Relaxed structures: SiO2

The amount of N in strained SiO2 was varied, by putting it in place of one O atom in cells of 48, 24 and 12 atoms. In each cell the atoms and the lattice normal to the strained plane relaxed.

SiO2 (P42/mnm), under +1% of biaxial strain in the (001) plane, relaxed in PBEsol (doubtful):
{"group": "P4_2/mnm", "cell": {"a": 4.236, "c": 2.665}, "sites": [["O", "4f", 0.1929, 0.8071, 0.5], ["Si", "2a", 0, 0, 0]]}

N substituting for O in SiO2 (P42/mnm), under +1% of biaxial strain in the (001) plane, 3.12% N, spin-polarized, relaxed in PBEsol:
{"group": "Fmm2", "cell": {"a": 10.688, "b": 11.983, "c": 11.983}, "sites": [["N", "4a", 0, 0, 0.2765], ["O", "4a", 0, 0, 0.4738], ["O", "4a", 0, 0, 0.7786], ["O", "4a", 0, 0, 0.9713], ["O", "8b", 0.25, 0.25, 0.0282], ["O", "8b", 0.25, 0.25, 0.2215], ["O", "8c", 0, 0.2497, 0.2214], ["O", "8c", 0, 0.25, 0.5285], ["O", "8d", 0.2484, 0, 0.7788], ["O", "8d", 0.2497, 0, 0.9717], ["O", "16e", 0.1247, 0.1537, 0.3752], ["O", "16e", 0.125, 0.1536, 0.875], ["O", "16e", 0.1251, 0.0966, 0.6254], ["O", "16e", 0.1258, 0.0969, 0.1239], ["Si", "4a", 0, 0, 0.1242], ["Si", "4a", 0, 0, 0.6249], ["Si", "8b", 0.25, 0.25, 0.3747], ["Si", "8c", 0, 0.2495, 0.8752], ["Si", "8d", 0.1248, 0, 0.8748], ["Si", "8d", 0.1259, 0, 0.3761], ["Si", "8d", 0.2498, 0, 0.6258], ["Si", "16e", 0.1251, 0.2499, 0.6249]]}

N substituting for O in SiO2 (P42/mnm), under +1% of biaxial strain in the (001) plane, 6.25% N, spin-polarized, relaxed in PBEsol:
{"group": "Imm2", "cell": {"a": 5.991, "b": 10.715, "c": 5.991}, "sites": [["N", "2b", 0, 0.5, 0.1971], ["O", "2a", 0, 0, 0.193], ["O", "2a", 0, 0, 0.8072], ["O", "2b", 0, 0.5, 0.8027], ["O", "4d", 0, 0.2484, 0.1931], ["O", "4d", 0, 0.2495, 0.8066], ["O", "8e", 0.1929, 0.1246, 0.4998], ["O", "8e", 0.1939, 0.374, 0.5013], ["Si", "2a", 0, 0, 0.4991], ["Si", "2b", 0, 0.5, 0.5018], ["Si", "4d", 0, 0.1249, 0.0005], ["Si", "4d", 0, 0.2502, 0.4991], ["Si", "4d", 0, 0.374, 0.9983]]}

N substituting for O in SiO2 (P42/mnm), under +1% of biaxial strain in the (001) plane, 12.5% N, spin-polarized, relaxed in PBEsol (doubtful):
12
Lattice="-4.2365 0 2.693 0 -4.2365 2.693 0 4.2365 2.693" pbc="T T T"
Si -0.005 0.005 0.007
O -0.821 0.821 1.346
O -1.292 -1.301 2.707
Si -0.005 0.005 2.686
Si -2.136 -2.1 4.039
O -3.424 -0.812 4.039
O -0.836 0.836 4.039
Si -2.103 2.103 4.039
O -2.935 -2.945 5.372
O -1.292 -1.301 5.372
O -2.935 1.292 5.4
N -3.398 -0.839 6.732
